Relaxed structures: Li2ZrF6

Films of Li2ZrF6 with (10-11) faces were cut to different thicknesses. Each has the bulk's composition, and bare surfaces. The in-plane lattice was held at the bulk's, and all atoms relaxed.

Li2ZrF6 (P-31m), relaxed in HSE06:
{"group": "P-31m", "cell": {"a": 4.991, "c": 4.66}, "sites": [["F", "6k", 0, 0.3267, 0.7445], ["Li", "2d", "1/3", "2/3", 0.5], ["Zr", "1a", 0, 0, 0]]}

The (10-11) surface of Li2ZrF6 (P-31m), 6.3 Å film, relaxed in HSE06:
18
Lattice="4.9904 0 0 -2.4952 6.3556 0 0 0 18.7848" pbc="T T F"
F 1.812 3.697 5.892
F -0.847 2.398 7.038
F -1.602 5.372 7.54
Li 0.105 0.923 7.645
Zr 2.587 3.493 7.61
F 1.774 1.622 7.979
F 0.918 4.295 8.518
Li -0.064 6.199 8.596
F 4.148 0.481 9.209
F 3.338 3.393 9.576
Li 0.064 4.031 10.189
F -0.918 5.935 10.267
F 0.721 2.252 10.806
Li 2.39 2.951 11.14
Zr -0.092 0.381 11.175
F 1.602 4.858 11.245
F 3.342 1.476 11.747
F 0.683 0.177 12.893

The (10-11) surface of Li2ZrF6 (P-31m), 6.3 Å film, relaxed in PBEsol:
18
Lattice="4.9781 0 0 -2.489 6.3324 0 0 0 18.7848" pbc="T T F"
F 1.798 3.689 5.898
F -0.837 2.404 7.033
F -1.595 5.366 7.54
Li 0.107 0.921 7.641
Zr 2.581 3.487 7.618
F 1.776 1.617 7.988
F 0.907 4.289 8.518
Li -0.059 6.167 8.589
F 4.139 0.478 9.203
F 3.328 3.381 9.582
Li 0.059 4.025 10.195
F -0.907 5.904 10.267
F 0.713 2.243 10.796
Li 2.382 2.939 11.144
Zr -0.092 0.373 11.166
F 1.595 4.827 11.244
F 3.326 1.455 11.752
F 0.691 0.171 12.887

The (10-11) surface of Li2ZrF6 (P-31m), 6.3 Å film, relaxed in r2SCAN:
18
Lattice="4.9511 0 0 -2.4756 6.3187 0 0 0 18.7848" pbc="T T F"
F 1.766 3.658 5.909
F -0.816 2.39 7.039
F -1.589 5.349 7.538
Li 0.11 0.89 7.62
Zr 2.563 3.463 7.628
F 1.764 1.59 8.004
F 0.887 4.286 8.526
Li -0.054 6.134 8.579
F 4.12 0.481 9.189
F 3.307 3.37 9.596
Li 0.054 4.036 10.206
F -0.887 5.885 10.259
F 0.711 2.262 10.781
Zr -0.088 0.388 11.157
Li 2.366 2.961 11.164
F 1.589 4.821 11.247
F 3.292 1.461 11.746
F 0.709 0.194 12.876

The (10-11) surface of Li2ZrF6 (P-31m), 9.5 Å film, relaxed in HSE06:
27
Lattice="4.9904 0 0 -2.4952 6.3556 0 0 0 21.9426" pbc="T T F"
F 1.771 3.669 5.977
F -0.846 2.402 7.039
Li 0.146 0.905 7.481
F -1.602 5.331 7.526
Zr 2.575 3.448 7.688
F 1.791 1.551 7.952
Li -0.031 6.048 8.485
F 0.923 4.306 8.574
F 4.196 0.523 9.113
F 3.33 3.375 9.626
F -0.851 5.951 10.196
Li -0.016 4.068 10.468
F 0.825 2.279 10.718
Zr 0 0.464 10.971
F 1.67 5.005 11.225
Li 2.511 3.216 11.475
F 3.346 1.333 11.747
F -0.835 3.909 12.317
F 0.795 0.405 12.83
F 1.572 2.978 13.368
Li 2.526 1.235 13.458
F 0.705 5.733 13.991
Zr -0.08 3.836 14.255
F 4.098 1.953 14.417
Li 4.844 0.023 14.462
F -1.649 4.882 14.904
F 0.724 3.615 15.966

The (10-11) surface of Li2ZrF6 (P-31m), 9.5 Å film, relaxed in PBEsol:
27
Lattice="4.9781 0 0 -2.489 6.3324 0 0 0 21.9426" pbc="T T F"
F 1.747 3.661 5.995
F -0.838 2.412 7.041
Li 0.148 0.907 7.481
F -1.602 5.328 7.53
Zr 2.568 3.445 7.704
F 1.794 1.546 7.969
Li -0.027 6.037 8.49
F 0.912 4.292 8.593
F 4.183 0.528 9.111
F 3.323 3.368 9.637
F -0.842 5.929 10.2
Li -0.012 4.059 10.462
F 0.83 2.275 10.717
Zr 0 0.462 10.971
F 1.659 4.982 11.225
Li 2.501 3.198 11.48
F 3.331 1.328 11.743
F -0.834 3.89 12.306
F 0.795 0.397 12.831
F 1.577 2.965 13.349
Li 2.516 1.221 13.453
F 0.695 5.712 13.974
Zr -0.079 3.812 14.238
F 4.091 1.929 14.412
Li 4.83 0.018 14.462
F -1.651 4.845 14.902
F 0.742 3.596 15.948

The (10-11) surface of Li2ZrF6 (P-31m), 9.5 Å film, relaxed in r2SCAN:
27
Lattice="4.9511 0 0 -2.4756 6.3187 0 0 0 21.9426" pbc="T T F"
F 1.723 3.635 6.006
F -0.82 2.391 7.049
Li 0.145 0.872 7.474
F -1.593 5.308 7.538
Zr 2.551 3.419 7.716
F 1.778 1.517 7.987
Li -0.025 6.015 8.493
F 0.894 4.278 8.606
F 4.157 0.519 9.105
F 3.306 3.346 9.653
F -0.826 5.908 10.2
Li -0.009 4.054 10.466
F 0.83 2.278 10.711
Zr 0 0.461 10.971
F 1.646 4.963 11.231
Li 2.485 3.187 11.477
F 3.301 1.334 11.742
F -0.83 3.896 12.29
F 0.794 0.403 12.838
F 1.582 2.964 13.337
Li 2.501 1.226 13.45
F 0.698 5.724 13.956
Zr -0.076 3.823 14.227
F 4.069 1.934 14.405
Li 4.806 0.05 14.469
F -1.656 4.85 14.893
F 0.753 3.607 15.937

The (10-11) surface of Li2ZrF6 (P-31m), 12.6 Å film, relaxed in HSE06:
36
Lattice="4.9904 0 0 -2.4952 6.3556 0 0 0 25.1004" pbc="T T F"
F 1.773 3.674 5.943
F -0.848 2.4 7.03
Li 0.129 0.908 7.529
F -1.612 5.336 7.524
Zr 2.571 3.454 7.655
F 1.787 1.56 7.937
Li -0.038 6.089 8.499
F 0.913 4.299 8.552
F 4.186 0.515 9.151
F 3.325 3.358 9.598
F -0.865 5.949 10.191
Li 0.007 4.043 10.343
F 0.807 2.25 10.719
Zr -0.013 0.426 11.029
F 1.662 4.954 11.203
Li 2.51 3.116 11.392
F 3.357 1.338 11.786
F -0.816 3.963 12.249
F 0.816 0.375 12.851
F 1.633 3 13.315
Li 2.481 1.222 13.709
F 0.833 5.739 13.897
Zr 0.013 3.912 14.071
F -0.807 2.088 14.381
Li -0.007 0.295 14.757
F -1.63 4.745 14.909
F 1.666 0.979 15.503
F 0.805 3.823 15.95
F 4.078 0.039 16.549
Li 2.533 4.604 16.602
F 3.204 2.778 17.163
Zr 2.419 0.884 17.446
Li -0.129 3.429 17.572
F -0.883 5.357 17.577
F 0.848 1.938 18.07
F 3.217 0.664 19.157

The (10-11) surface of Li2ZrF6 (P-31m), 12.6 Å film, relaxed in PBEsol:
36
Lattice="4.9781 0 0 -2.489 6.3324 0 0 0 25.1004" pbc="T T F"
F 1.765 3.676 5.964
F -0.83 2.417 7.039
Li 0.139 0.916 7.537
F -1.601 5.342 7.537
Zr 2.573 3.459 7.676
F 1.798 1.563 7.959
Li -0.026 6.08 8.511
F 0.91 4.296 8.57
F 4.178 0.525 9.156
F 3.321 3.355 9.616
F -0.853 5.929 10.205
Li 0.011 4.042 10.356
F 0.81 2.251 10.724
Zr -0.011 0.429 11.035
F 1.653 4.936 11.21
Li 2.504 3.109 11.401
F 3.343 1.335 11.794
F -0.819 3.952 12.243
F 0.819 0.371 12.857
F 1.635 2.988 13.306
Li 2.474 1.213 13.7
F 0.836 5.719 13.89
Zr 0.011 3.894 14.065
F -0.81 2.071 14.377
Li -0.011 0.28 14.744
F -1.636 4.725 14.896
F 1.657 0.967 15.484
F 0.8 3.797 15.945
F 4.068 0.026 16.53
Li 2.515 4.575 16.589
F 3.18 2.759 17.141
Zr 2.405 0.864 17.424
Li -0.139 3.406 17.563
F -0.888 5.313 17.563
F 0.83 1.905 18.061
F 3.213 0.647 19.137

The (10-11) surface of Li2ZrF6 (P-31m), 12.6 Å film, relaxed in r2SCAN:
36
Lattice="4.9511 0 0 -2.4756 6.3187 0 0 0 25.1004" pbc="T T F"
F 1.735 3.638 5.978
F -0.816 2.39 7.05
Li 0.134 0.875 7.527
F -1.598 5.317 7.544
Zr 2.553 3.426 7.691
F 1.779 1.529 7.982
Li -0.028 6.048 8.513
F 0.889 4.278 8.584
F 4.151 0.514 9.151
F 3.302 3.331 9.634
F -0.838 5.903 10.207
Li 0.008 4.035 10.37
F 0.808 2.252 10.726
Zr -0.012 0.425 11.036
F 1.637 4.913 11.218
Li 2.486 3.102 11.413
F 3.311 1.332 11.798
F -0.822 3.945 12.238
F 0.822 0.368 12.862
F 1.64 2.981 13.302
Li 2.466 1.21 13.687
F 0.839 5.719 13.882
Zr 0.012 3.888 14.065
F 4.143 2.06 14.374
Li -0.008 0.278 14.73
F -1.638 4.728 14.894
F 1.649 0.982 15.467
F 0.8 3.799 15.95
F 4.063 0.035 16.516
Li 2.503 4.584 16.587
F 3.173 2.784 17.118
Zr 2.398 0.887 17.41
Li -0.134 3.438 17.573
F -0.878 5.315 17.556
F 0.816 1.923 18.051
F 3.216 0.675 19.123
